Relaxed structures: Ga6P2As3Sb

In Ga6P2As3Sb, a fraction x of the P atoms was replaced by N. Every composition used one cell of 12 atoms with 2 of these sites, and the atoms and the lattice relaxed.

Ga6P2As3Sb (Cm), relaxed in PBE:
{"group": "Cm", "cell": {"a": 17.7, "b": 4.061, "c": 8.124, "beta": 103.26}, "sites": [["As", "2a", 0.0862, 0, 0.2983], ["As", "2a", 0.0883, 0, 0.7888], ["As", "2a", 0.414, 0, 0.4567], ["Ga", "2a", 0.0096, 0, 0.004], ["Ga", "2a", 0.1689, 0.5, 0.3377], ["Ga", "2a", 0.1723, 0.5, 0.8332], ["Ga", "2a", 0.3247, 0, 0.1727], ["Ga", "2a", 0.3261, 0, 0.6527], ["Ga", "2a", 0.4987, 0.5, 0.4997], ["P", "2a", 0.2467, 0.5, 0.1278], ["P", "2a", 0.2492, 0.5, 0.6204], ["Sb", "2a", 0.4153, 0, 0.9579]]}
